Mn4CrGaO7 (P63/mmc)

The starting structure is that of Zn4InGaO7 (P63/mmc), with In replaced by Cr, and Zn replaced by Mn.

VASP relaxed the atoms and the lattice in PBE+U, with PBE PAW potentials (O, Cr_pv, Mn_pv, Ga_d), a 520 eV cutoff, Gaussian smearing of 0.05 eV, U = 3.7 eV on Cr d, U = 3.9 eV on Mn d and 8×8×1 k-points along the computed cell's own vectors. r2SCAN was run once at that geometry, with no U, from the same starting spins. Its potential for Cr has the 3p shell in the core. The spins are collinear and spin–orbit coupling is left out, so no moment has an orbital part. An atom's moment is the part within a sphere round it, so the atoms' moments needn't add up to the cell's. In a test, such moments on V to Ni lay typically 0.2 to 0.4 μB from measured ordered moments. In a test, a search of spin orders like the one below ended with antiparallel spins for three in four known antiferromagnets, and with parallel ones for seven in eight ferromagnets.

Computing times, on virtual CPUs of a shared Intel Xeon server
Method | k-points | Work | Runs | Total CPU time
PBE+U (VASP) | 8×8×1 | 1 cell of 26 atoms, relaxed | 6 | 5.3 h
r2SCAN (VASP) | 8×8×1 | 1 cell of 26 atoms, fixed geometry | 1 | 1.7 h
A total includes any relaxation, mostly from another method's geometry, and further runs for band edges, spin states, other properties or references, whose cells and meshes can differ.

The PBE+U formation energy is against the pure elements, each relaxed by the same method but with no U on Cr or Mn. It includes the fitted corrections of Wang et al. (2021) that the Materials Project uses: −0.687 eV for each O, −1.999 eV for each Cr and −1.668 eV for each Mn. In a test on known compounds, such values lay typically 0.05 eV per atom from measured enthalpies, and over 0.18 in one case of ten. It doesn't show whether the crystal is stable against other compounds.

The crystal is hexagonal (P63/mmc). Its 26-atom cell in extended XYZ format, in Å:
26
Lattice="3.3436 0 0 -1.6718 2.8956 0 0 0 34.0607" pbc="T T T"
O 0 1.93 33.152
O 1.672 0.965 0.908
O 1.672 0.965 16.122
O 0 1.93 17.939
O 0 0 30.331
O 0 0 3.73
O 0 0 13.301
O 0 0 20.76
O 0 1.93 27.533
O 1.672 0.965 6.528
O 1.672 0.965 10.503
O 0 1.93 23.558
O 0 0 25.545
O 0 0 8.515
Cr 0 0 0
Cr 0 0 17.03
Mn 0 1.93 31.073
Mn 1.672 0.965 2.988
Mn 1.672 0.965 14.042
Mn 0 1.93 20.018
Mn 0 0 28.261
Mn 0 0 5.799
Mn 0 0 11.231
Mn 0 0 22.83
Ga 0 1.93 25.545
Ga 1.672 0.965 8.515

Spin moments in μB, in the same order of atoms:
PBE+U: −0.09 −0.09 0.09 0.09 −0.06 −0.06 0.06 0.06 0.08 0.08 −0.08 −0.08 0.00 0.00 3.01 −3.01 −4.55 −4.55 4.55 4.55 4.56 4.56 −4.56 −4.56 0.00 0.00
r2SCAN: −0.08 −0.08 0.08 0.08 −0.11 −0.11 0.11 0.11 0.13 0.13 −0.13 −0.13 0.00 0.00 2.94 −2.94 −4.43 −4.43 4.43 4.43 4.44 4.44 −4.44 −4.44 0.00 0.00

Net spin moment of the 26-atom cell: PBE+U gives 0.00 μB, r2SCAN gives 0.00 μB
Formation energy: PBE+U gives −2.043 eV/atom
Volume: PBE+U gives 12.68 Å³ per atom

In PBE+U the state given has antiparallel spins that cancel, and a gap at the computed k-points. Its spins started with sizes of 4 μB on Cr and 5 μB on Mn. The crystal was first relaxed from a start with parallel spins, and two other patterns of signs were then tried at that geometry. The lower lay 26 meV per atom of Cr or Mn below the first state, so it was relaxed in its turn and is the one given. The first had parallel spins, with a net moment of 46.00 μB for this cell. An order that wasn't tried may lie lower. The relaxation kept the symmetry of the atoms and their starting spins. Any distortions of under 0.02 Å were then averaged out.